Computed properties of Bi6O8ICl (I4/mmm)

This crystal was modelled from Bi3O4Br (P4/mmm) by replacing Br by I, then replacing 50% of the I by Cl in an ordered pattern.

How was it computed?
Structure relaxed by HSE06 in the program VASP. Relaxed separately: r2SCAN (VASP) and the machine-learned potential MACE-MPA-0.

Computing times, on virtual CPUs of a shared Intel Xeon server
Method | k-points | One run
HSE06 (VASP) | 3×3×3 | 17 min on 16 CPUs
r2SCAN (VASP) | 5×5×5 | 4.1 min on 4 CPUs
MS1 (VASP) | 5×5×5 | 6.8 min on 2 CPUs
mBJ (VASP) | 5×5×5 | 9.7 min on 1 CPU
DD-RSH-CAM (VASP) | 3×3×3 | 8 min on 16 CPUs
MACE-MPA-0 | n/a | under 1 s on 1 CPU
One run is the wall time to compute the 16-atom cell from scratch, at fixed geometry with those k-points, plus any analysis of its bands, orbitals and charges, which differs between methods. One run of DD-RSH-CAM (VASP) leaves out the run for its permittivity. Semilocal runs correct the energies, forces and stresses of HSE06 (VASP) for a coarse k-mesh, and a single run's time leaves them out.

Spin-orbit coupling is left out of the properties listed below, though the crystal holds Bi and I. The formation energy's elemental references include the I2 molecule. The HSE06 k-mesh is coarse, which can put its gap about 0.05 eV off. A review of the runs doubts the band gap from MS1 (VASP), mBJ (VASP) and DD-RSH-CAM (VASP), as the result may owe much to the strain of another method's geometry.

Where are the atoms?
data_Bi6O8ICl
_symmetry_space_group_name_H-M 'I4/mmm'
_symmetry_Int_Tables_number 139
_cell_length_a 5.58
_cell_length_b 5.58
_cell_length_c 19.069
_cell_angle_alpha 90
_cell_angle_beta 90
_cell_angle_gamma 90
loop_
_atom_site_label
_atom_site_fract_x
_atom_site_fract_y
_atom_site_fract_z
O1 0.2454 0.2454 0.1714
Cl1 0 0 0
I1 0 0 0.5
Bi1 0 0 0.2418
Bi2 0 0.5 0.1157

What is known of its stability?
At 0 K, MACE-MPA-0 finds no imaginary vibration in a supercell of 64 atoms. Its HSE06 energy of mixing from Bi3O4I and Bi3O4Cl in the P4/mmm structure is +5 meV/atom.

What does the calculation predict?
Property | Method and value
Band gap (eV) | HSE06 gives 2.20, r2SCAN gives 1.51
Formation energy (eV/atom) | HSE06 gives −1.159, r2SCAN gives −1.318, MACE-MPA-0 gives −1.370
Volume per atom (Å³) | HSE06 gives 18.55, r2SCAN gives 18.57, MACE-MPA-0 gives 19.19
Bulk modulus (GPa) | MACE-MPA-0 gives 68

In HSE06 the gap is indirect; the conduction edge is mainly Bi p. PBEsol in the program VASP disagrees on the band gap, giving 0.93 eV.